LiCdPTe4 (I-4)

LiCdPTe4 was derived from LiCdPSe4 (I-4) by replacing Se by Te.

The geometry is from r2SCAN (our DFT code, 500 eV cutoff) under symmetry constraints. Single-point runs followed with the hybrid HSE06 (our DFT code). Values from PBEsol (our DFT code) follow a separate relaxation.

Computing times, on virtual CPUs of a shared AMD EPYC server
Method | k-points | One run
r2SCAN (our DFT code) | 6×6×6 | 1.8 min on 1 CPU
PBEsol (our DFT code) | 6×6×6 | 64 s on 1 CPU
mBJ (VASP) | 6×6×6 | not given
HSE06 (our DFT code) | 3×3×3 | 47 s on 1 CPU
DD-RSH-CAM (our DFT code) | 3×3×3 | 73 s on 1 CPU
One run is the wall time to compute the 7-atom cell from scratch, at fixed geometry with those k-points, plus any analysis of its bands, orbitals and charges, which differs between methods. One run of DD-RSH-CAM (our DFT code) leaves out the run for its permittivity.

Spin-orbit coupling is left out of the properties listed below, though the crystal holds Te. The formation energy's elemental references include orthorhombic P.

Property | r2SCAN | HSE06 | PBEsol
Band gap (eV) | 0.88 | 1.37 | 0.47
Formation energy (eV/atom) | −0.308 | n/a | −0.171
Volume per atom (Å³) | 34.23 | n/a | 32.28
Mean static permittivity | 10.1 | n/a | n/a
Bulk modulus (GPa) | n/a | n/a | 17
Harmonic-mean electron mass (m_e) | 0.803 | n/a | 0.694

In r2SCAN the gap is indirect; the valence edge is mainly Te p; the conduction edge is mainly Te p and P s.

At 0 K, r2SCAN finds no imaginary vibration at the zone centre, though PBEsol finds a vibration that is very soft or unstable.

The crystal is tetragonal (I-4). Its primitive cell in JSON:
{"lattice_angstrom": [[-3.3792, 3.3792, 5.2458], [3.3792, -3.3792, 5.2458], [3.3792, 3.3792, -5.2458]], "species": ["Li", "P", "Te", "Te", "Te", "Te", "Cd"], "fractional": [[0.0, 0.0, 0.0], [0.25, 0.75, 0.5], [0.9151, 0.4066, 0.0465], [0.5934, 0.6398, 0.5084], [0.3602, 0.8686, 0.9535], [0.1314, 0.0849, 0.4916], [0.5, 0.5, 0.0]]}

Li has 4 Te at 2.77 Å; Cd has 4 Te at 2.83 Å.